Computed properties of KRbBi2S4 (C2)

KRbBi2S4 was derived from CsRbBi2S4 (C2) by replacing Cs by K.

Method
Structure relaxed by HSE06 in our DFT code. Relaxed separately: r2SCAN (our DFT code) and the machine-learned potential PET-OMAD-S.

Computing times, on virtual CPUs of a shared AMD EPYC server
Method | k-points | One run
HSE06 (our DFT code) | 3×3×3 | 90 s on 1 CPU
r2SCAN (our DFT code) | 5×5×5 | 1.7 min on 1 CPU
r2SCAN+rVV10 (VASP) | 5×5×5 | not given
TASK (VASP) | 5×5×5 | not given
DSH (our DFT code) | 3×3×3 | 1.9 min on 1 CPU
PET-OMAD-S | n/a | under 1 s on 1 CPU
One run is the wall time to compute the 8-atom cell from scratch, at fixed geometry with those k-points, plus any analysis of its bands, orbitals and charges, which differs between methods. One run of DSH (our DFT code) leaves out the run for its permittivity. Semilocal runs correct the energies, forces and stresses of HSE06 (our DFT code) for a coarse k-mesh, and a single run's time leaves them out.

Spin-orbit coupling is left out of the properties listed below, though the crystal holds Bi. The formation energy's elemental references include the S8 molecule. The HSE06 k-mesh is coarse, which can put its gap about 0.05 eV off.

Structure
The crystal is monoclinic (C2). Its primitive cell in POSCAR format:
KRbBi2S4
1.0
4.4856 -4.7745 -0.0656
4.4856 4.7745 -0.0656
-3.6844 0 6.1573
S Rb K Bi
4 1 1 2
Direct
0.6489 0.7598 0.4682
0.2402 0.3511 0.5318
0.4748 0.9319 0.9656
0.0681 0.5252 0.0344
0.7236 0.2764 0.5
0.9933 0.0067 0
0.4386 0.5614 0
0.2772 0.7228 0.5

Stability
At 0 K, HSE06 finds no imaginary vibration at the zone centre, though PET-OMAD-S finds a vibration that is very soft or unstable.

Properties
Property | HSE06 | r2SCAN | PET-OMAD-S
Band gap (eV) | 2.43 | 1.94 | n/a
Formation energy (eV/atom) | −0.804 | −0.899 | −0.757
Volume per atom (Å³) | 32.68 | 31.93 | 30.35
Bulk modulus (GPa) | n/a | n/a | 18
Harmonic-mean electron mass (m_e) | n/a | 0.488 | n/a
Harmonic-mean hole mass (m_e) | n/a | 2.10 | n/a

In HSE06 the gap is indirect. Local-orbital AM05 in the program SIESTA disagrees on the harmonic-mean hole mass, giving 3.15 m_e. OptB86b-vdW in the program VASP disagrees on the harmonic-mean hole mass, giving 2.86 m_e.